Relaxed structures: InBiS2

Hydrostatic pressure was applied to InBiS2. The atoms and the lattice relaxed at each pressure.

InBiS2 (P3m1), unstable to distortion according to a learned potential, relaxed in rev-vdW-DF2 (Quantum ESPRESSO):
{"group": "P3m1", "cell": {"a": 4.623, "c": 7.947}, "sites": [["Bi", "1c", "2/3", "1/3", 0.5078], ["In", "1b", "1/3", "2/3", 0.9793], ["S", "1b", "1/3", "2/3", 0.4257], ["S", "1c", "2/3", "1/3", 0.8273]]}

InBiS2 (P3m1), at 1.5 GPa, relaxed in rev-vdW-DF2 (Quantum ESPRESSO):
{"group": "P3m1", "cell": {"a": 4.592, "c": 7.514}, "sites": [["Bi", "1c", "2/3", "1/3", 0.501], ["In", "1b", "1/3", "2/3", 0.987], ["S", "1b", "1/3", "2/3", 0.4148], ["S", "1c", "2/3", "1/3", 0.8372]]}

InBiS2 (P3m1), at 3 GPa, relaxed in rev-vdW-DF2 (Quantum ESPRESSO) (doubtful):
{"group": "P3m1", "cell": {"a": 4.837, "c": 5.849}, "sites": [["Bi", "1c", "2/3", "1/3", 0.4709], ["In", "1b", "1/3", "2/3", 0.9416], ["S", "1b", "1/3", "2/3", 0.4213], ["S", "1c", "2/3", "1/3", 0.9063]]}

InBiS2 (P3m1), at 4.5 GPa, relaxed in rev-vdW-DF2 (Quantum ESPRESSO):
{"group": "P3m1", "cell": {"a": 4.721, "c": 5.716}, "sites": [["Bi", "1c", "2/3", "1/3", 0.4346], ["In", "1b", "1/3", "2/3", 0.9352], ["S", "1b", "1/3", "2/3", 0.4355], ["S", "1c", "2/3", "1/3", 0.9347]]}

InBiS2 (P3m1), at 4.5 GPa, relaxed in LDA (SIESTA):
{"group": "P3m1", "cell": {"a": 4.69, "c": 5.647}, "sites": [["Bi", "1c", "2/3", "1/3", 0.4352], ["In", "1b", "1/3", "2/3", 0.9348], ["S", "1b", "1/3", "2/3", 0.4351], ["S", "1c", "2/3", "1/3", 0.935]]}
